Relaxed structures: SnSiO4

Biaxial strain was applied to SnSiO4 in the (100) plane. Positive strain is tensile. Indices refer to the conventional cell of the ordered crystal (P2). The atoms and the rest of the lattice relaxed, so that the only stress is the imposed one.

SnSiO4 (P2), relaxed in PBEsol (VASP):
{"group": "P2", "cell": {"a": 5.744, "b": 5.271, "c": 8.4, "beta": 98.09}, "sites": [["O", "2e", 0.0266, 0.8875, 0.7922], ["O", "2e", 0.1155, 0.4531, 0.6682], ["O", "2e", 0.215, 0.2951, 0.0033], ["O", "2e", 0.2804, 0.8881, 0.5417], ["O", "2e", 0.3893, 0.2373, 0.3447], ["O", "2e", 0.4742, 0.7262, 0.8179], ["Si", "1d", 0.5, 0.0674, 0.5], ["Si", "2e", 0.2195, 0.7402, 0.7008], ["Sn", "1c", 0.5, 0.4997, 0], ["Sn", "2e", 0.0761, 0.2389, 0.2105]]}

SnSiO4 (P2), relaxed in LAK (VASP):
{"group": "P2", "cell": {"a": 5.795, "b": 5.257, "c": 8.419, "beta": 97.67}, "sites": [["O", "2e", 0.029, 0.8903, 0.7878], ["O", "2e", 0.1143, 0.4549, 0.668], ["O", "2e", 0.2145, 0.2979, 0.0054], ["O", "2e", 0.2843, 0.887, 0.5424], ["O", "2e", 0.39, 0.2345, 0.3465], ["O", "2e", 0.4664, 0.7238, 0.8174], ["Si", "1d", 0.5, 0.0665, 0.5], ["Si", "2e", 0.2196, 0.7398, 0.699], ["Sn", "1c", 0.5, 0.4972, 0], ["Sn", "2e", 0.0802, 0.24, 0.2129]]}

SnSiO4 (P2), -2.4% biaxial strain in the (100) plane, relaxed in PBEsol (VASP):
{"group": "P2", "cell": {"a": 5.828, "b": 5.144, "c": 8.197, "beta": 97.19}, "sites": [["O", "2e", 0.0161, 0.8734, 0.7892], ["O", "2e", 0.1264, 0.4402, 0.6607], ["O", "2e", 0.2119, 0.2924, 0.0004], ["O", "2e", 0.2807, 0.8976, 0.539], ["O", "2e", 0.3904, 0.2535, 0.341], ["O", "2e", 0.4659, 0.7338, 0.8194], ["Si", "1d", 0.5, 0.081, 0.5], ["Si", "2e", 0.2195, 0.7368, 0.6988], ["Sn", "1c", 0.5, 0.4901, 0], ["Sn", "2e", 0.0763, 0.2368, 0.214]]}

SnSiO4 (P2), -1.2% biaxial strain in the (100) plane, relaxed in PBEsol (VASP):
{"group": "P2", "cell": {"a": 5.786, "b": 5.207, "c": 8.298, "beta": 97.67}, "sites": [["O", "2e", 0.0212, 0.8802, 0.7907], ["O", "2e", 0.1213, 0.4465, 0.6644], ["O", "2e", 0.2134, 0.2935, 0.0017], ["O", "2e", 0.2806, 0.8931, 0.5404], ["O", "2e", 0.3896, 0.2458, 0.3429], ["O", "2e", 0.4703, 0.73, 0.8186], ["Si", "1d", 0.5, 0.0744, 0.5], ["Si", "2e", 0.2196, 0.7385, 0.6997], ["Sn", "1c", 0.5, 0.4948, 0], ["Sn", "2e", 0.0759, 0.2377, 0.2121]]}

SnSiO4 (P2), +1.2% biaxial strain in the (100) plane, relaxed in PBEsol (VASP):
{"group": "P2", "cell": {"a": 5.704, "b": 5.333, "c": 8.499, "beta": 98.53}, "sites": [["O", "2e", 0.0325, 0.895, 0.7934], ["O", "2e", 0.1098, 0.4598, 0.6722], ["O", "2e", 0.2166, 0.2962, 0.0047], ["O", "2e", 0.2806, 0.883, 0.5431], ["O", "2e", 0.3887, 0.2292, 0.3463], ["O", "2e", 0.4782, 0.7224, 0.8175], ["Si", "1d", 0.5, 0.0605, 0.5], ["Si", "2e", 0.2197, 0.742, 0.702], ["Sn", "1c", 0.5, 0.5037, 0], ["Sn", "2e", 0.0762, 0.2402, 0.2089]]}

SnSiO4 (P2), +2.4% biaxial strain in the (100) plane, relaxed in PBEsol (VASP):
{"group": "P2", "cell": {"a": 5.663, "b": 5.396, "c": 8.6, "beta": 98.92}, "sites": [["O", "2e", 0.0387, 0.9025, 0.7945], ["O", "2e", 0.1041, 0.4666, 0.6765], ["O", "2e", 0.2183, 0.2972, 0.0062], ["O", "2e", 0.281, 0.8777, 0.5446], ["O", "2e", 0.3878, 0.2211, 0.3481], ["O", "2e", 0.4818, 0.719, 0.8175], ["Si", "1d", 0.5, 0.0536, 0.5], ["Si", "2e", 0.2201, 0.7439, 0.7034], ["Sn", "1c", 0.5, 0.5075, 0], ["Sn", "2e", 0.0766, 0.2415, 0.2075]]}

SnSiO4 (P2), +2.4% biaxial strain in the (100) plane, relaxed in LAK (VASP):
{"group": "P2", "cell": {"a": 5.703, "b": 5.378, "c": 8.624, "beta": 98.43}, "sites": [["O", "2e", 0.0409, 0.9034, 0.7905], ["O", "2e", 0.1051, 0.4674, 0.6758], ["O", "2e", 0.2177, 0.2997, 0.0086], ["O", "2e", 0.2846, 0.8779, 0.5453], ["O", "2e", 0.3869, 0.2194, 0.3499], ["O", "2e", 0.475, 0.7171, 0.8168], ["Si", "1d", 0.5, 0.0545, 0.5], ["Si", "2e", 0.2209, 0.7431, 0.7013], ["Sn", "1c", 0.5, 0.5059, 0], ["Sn", "2e", 0.0786, 0.2419, 0.2099]]}

SnSiO4 (P2), +2.4% biaxial strain in the (100) plane, other dimensions held, relaxed in PBEsol (VASP):
{"group": "P2", "cell": {"a": 5.748, "b": 5.396, "c": 8.6, "beta": 98.28}, "sites": [["O", "2e", 0.0375, 0.905, 0.7935], ["O", "2e", 0.102, 0.468, 0.6764], ["O", "2e", 0.2167, 0.2994, 0.0078], ["O", "2e", 0.2846, 0.8777, 0.5469], ["O", "2e", 0.3862, 0.2203, 0.3492], ["O", "2e", 0.4737, 0.7165, 0.8192], ["Si", "1d", 0.5, 0.0531, 0.5], ["Si", "2e", 0.219, 0.744, 0.7048], ["Sn", "1c", 0.5, 0.5009, 0], ["Sn", "2e", 0.0802, 0.2423, 0.2099]]}
